Relaxed structures: MgSnO3

A uniaxial stress strained MgSnO3 along [0001]. Positive strain is tensile. The atoms and the rest of the lattice relaxed, so that the only stress is the imposed one.

MgSnO3 (R3c), -1% uniaxial strain along [0001], relaxed in PBEsol (VASP):
{"group": "R3c", "cell": {"a": 5.268, "c": 13.904}, "sites": [["Mg", "6a", 0, 0, 0.2932], ["O", "18b", 0.0353, 0.3658, 0.5672], ["Sn", "6a", 0, 0, 0.0039]]}

MgSnO3 (R3c), -2% uniaxial strain along [0001], relaxed in PBEsol (VASP):
{"group": "R3c", "cell": {"a": 5.282, "c": 13.764}, "sites": [["Mg", "6a", 0, 0, 0.2926], ["O", "18b", 0.0355, 0.3661, 0.5672], ["Sn", "6a", 0, 0, 0.0045]]}

MgSnO3 (R3c), -3% uniaxial strain along [0001], relaxed in PBEsol (VASP):
{"group": "R3c", "cell": {"a": 5.295, "c": 13.624}, "sites": [["Mg", "6a", 0, 0, 0.292], ["O", "18b", 0.0357, 0.3664, 0.5671], ["Sn", "6a", 0, 0, 0.0051]]}

MgSnO3 (R3c), -3% uniaxial strain along [0001], other dimensions held, relaxed in PBEsol (VASP):
{"group": "R3c", "cell": {"a": 5.255, "c": 13.624}, "sites": [["Mg", "6a", 0, 0, 0.2925], ["O", "18b", 0.0347, 0.3669, 0.567], ["Sn", "6a", 0, 0, 0.0051]]}
